Pb2HgSnTeSe3 (Pm)

This crystal was modelled from Pb2CdSnTe4 (P2/m) by replacing Cd by Hg, then replacing 75% of the Te by Se in an ordered pattern.

Method
The geometry is from r2SCAN (VASP, 450 eV cutoff) under symmetry constraints. Single-point runs followed with the hybrid HSE06 (VASP). Values from PBEsol (GPAW) and the machine-learned potential PET-MAD-S 1.6 follow a separate relaxation.

Computing times, on virtual CPUs of a shared Intel Xeon server
Method | k-points | One run
r2SCAN (VASP) | 5×9×5 | not given
PBEsol (GPAW) | 5×9×5 | 1.9 min on 8 CPUs
r2SCAN-L (VASP) | 5×9×5 | not given
HSE06 (VASP) | 6×8×6 | not given
PET-MAD-S 1.6 | n/a | under 1 s on 1 CPU
One run is the wall time to compute the 8-atom cell from scratch, at fixed geometry with those k-points, plus any analysis of its bands, orbitals and charges, which differs between methods. HSE06 (VASP) takes its exact exchange from every second k-point along each axis.

A machine-learned potential finds that this structure, once disturbed, distorts and gains at least 6 meV per atom. HSE06 tends to make a metal's bands too wide and its moments too large, so a GGA is often nearer to measurement. The density of states is a broadened average over interpolated bands, and can be 20% or more from the value at the Fermi level itself.

Structure
The crystal is monoclinic (Pm). Its primitive cell in extended XYZ format, in Å:
8
Lattice="7.6386 0 -0.1682 0 4.2976 0 -2.7307 0 7.2073" pbc="T T T"
Hg 5.947 2.149 3.699
Sn 2.489 0 3.483
Te -0.095 0 5.078
Se 5.228 0 1.707
Se 1.38 2.149 1.627
Se 3.601 2.149 5.155
Pb -0.036 0 0.099
Pb 3.848 2.149 0.1

Properties
Method | Formation energy (eV/atom) | Volume per atom (Å³) | Density of states within 0.4 eV of E_F (states/eV per atom)
r2SCAN | −0.418 | 29.33 | 0.14
HSE06 | n/a | n/a | 0.07
PBEsol | −0.357 | 27.75 | 0.22
PET-MAD-S 1.6 | −0.435 | 29.27 | n/a

It has no band gap in r2SCAN. It has none in HSE06 either.

Stability
At 0 K, PET-MAD-S 1.6 finds almost no stiffness against one strain.